Relaxed structures: RuPdGa2

Films of RuPdGa2 with (110) faces were cut to different thicknesses. Each has the bulk's composition, and bare surfaces. The in-plane lattice was held at the bulk's, and all atoms relaxed.

The (110) surface of RuPdGa2 (Fm-3m), 4.3 Å film, relaxed in r2SCAN:
8
Lattice="4.2814 0 0 0 6.0548 0 0 0 15.1338" pbc="T T F"
Pd 2.141 0 6.408
Ga 0 1.658 6.388
Ga 0 4.397 6.388
Ru 2.141 3.027 6.81
Ru 0 0 8.323
Ga 2.141 1.369 8.746
Pd 0 3.027 8.726
Ga 2.141 4.686 8.746

The (110) surface of RuPdGa2 (Fm-3m), 4.3 Å film, relaxed in PBEsol:
8
Lattice="4.2685 0 0 0 6.0366 0 0 0 15.1338" pbc="T T F"
Pd 2.134 0 6.436
Ga 0 1.638 6.385
Ga 0 4.399 6.385
Ru 2.134 3.018 6.796
Ru 0 0 8.338
Ga 2.134 1.381 8.748
Pd 0 3.018 8.698
Ga 2.134 4.656 8.748

The (110) surface of RuPdGa2 (Fm-3m), 6.4 Å film, relaxed in r2SCAN:
12
Lattice="4.2814 0 0 0 6.0548 0 0 0 17.2675" pbc="T T F"
Ga 0 1.554 6.401
Ga 0 4.501 6.401
Pd 2.141 0 6.572
Ru 2.141 3.027 6.616
Ru 0 0 8.634
Ga 2.141 1.517 8.634
Pd 0 3.027 8.634
Ga 2.141 4.538 8.634
Pd 2.141 0 10.696
Ru 2.141 3.027 10.651
Ga 0 1.554 10.867
Ga 0 4.501 10.867

The (110) surface of RuPdGa2 (Fm-3m), 6.4 Å film, relaxed in PBEsol:
12
Lattice="4.2685 0 0 0 6.0366 0 0 0 17.2675" pbc="T T F"
Ga 0 1.547 6.4
Ga 0 4.489 6.4
Pd 2.134 0 6.582
Ru 2.134 3.018 6.626
Ru 0 0 8.634
Ga 2.134 1.51 8.634
Pd 0 3.018 8.634
Ga 2.134 4.526 8.634
Ru 2.134 3.018 10.641
Pd 2.134 0 10.686
Ga 0 1.547 10.867
Ga 0 4.489 10.867

The (110) surface of RuPdGa2 (Fm-3m), 8.5 Å film, relaxed in r2SCAN:
16
Lattice="4.2814 0 0 0 6.0548 0 0 0 19.4013" pbc="T T F"
Ga 0 1.569 6.361
Ga 0 4.486 6.361
Pd 2.141 0 6.571
Ru 2.141 3.027 6.63
Ru 0 0 8.649
Ga 2.141 1.523 8.633
Ga 2.141 4.532 8.633
Pd 0 3.027 8.683
Pd 2.141 0 10.718
Ga 0 1.505 10.768
Ru 2.141 3.027 10.753
Ga 0 4.55 10.768
Ru 0 0 12.771
Pd 0 3.027 12.831
Ga 2.141 1.458 13.04
Ga 2.141 4.596 13.04

The (110) surface of RuPdGa2 (Fm-3m), 8.5 Å film, relaxed in PBEsol:
16
Lattice="4.2685 0 0 0 6.0366 0 0 0 19.4013" pbc="T T F"
Ga 0 1.558 6.364
Ga 0 4.479 6.364
Pd 2.134 0 6.588
Ru 2.134 3.018 6.642
Ga 2.134 1.516 8.64
Ga 2.134 4.52 8.64
Ru 0 0 8.656
Pd 0 3.018 8.679
Pd 2.134 0 10.722
Ru 2.134 3.018 10.746
Ga 0 1.502 10.761
Ga 0 4.534 10.761
Ru 0 0 12.759
Pd 0 3.018 12.813
Ga 2.134 1.46 13.037
Ga 2.134 4.576 13.037

The (110) surface of RuPdGa2 (Fm-3m), 10.7 Å film, relaxed in r2SCAN:
20
Lattice="4.2814 0 0 0 6.0548 0 0 0 21.535" pbc="T T F"
Ga 0 1.583 6.332
Ga 0 4.471 6.332
Pd 2.141 0 6.565
Ru 2.141 3.027 6.636
Ga 2.141 1.51 8.618
Ga 2.141 4.545 8.618
Ru 0 0 8.681
Pd 0 3.027 8.689
Pd 2.141 0 10.768
Ga 0 1.497 10.768
Ru 2.141 3.027 10.768
Ga 0 4.558 10.768
Pd 0 3.027 12.846
Ru 0 0 12.854
Ga 2.141 1.51 12.917
Ga 2.141 4.545 12.917
Ru 2.141 3.027 14.899
Pd 2.141 0 14.97
Ga 0 1.583 15.203
Ga 0 4.471 15.203

The (110) surface of RuPdGa2 (Fm-3m), 10.7 Å film, relaxed in PBEsol:
20
Lattice="4.2685 0 0 0 6.0366 0 0 0 21.535" pbc="T T F"
Ga 0 1.571 6.344
Ga 0 4.466 6.344
Pd 2.134 0 6.584
Ru 2.134 3.018 6.651
Ga 2.134 1.505 8.629
Ga 2.134 4.532 8.629
Ru 0 0 8.688
Pd 0 3.018 8.691
Pd 2.134 0 10.768
Ga 0 1.495 10.768
Ru 2.134 3.018 10.768
Ga 0 4.541 10.768
Ru 0 0 12.847
Pd 0 3.018 12.844
Ga 2.134 1.505 12.906
Ga 2.134 4.532 12.906
Ru 2.134 3.018 14.884
Pd 2.134 0 14.951
Ga 0 1.571 15.191
Ga 0 4.466 15.191
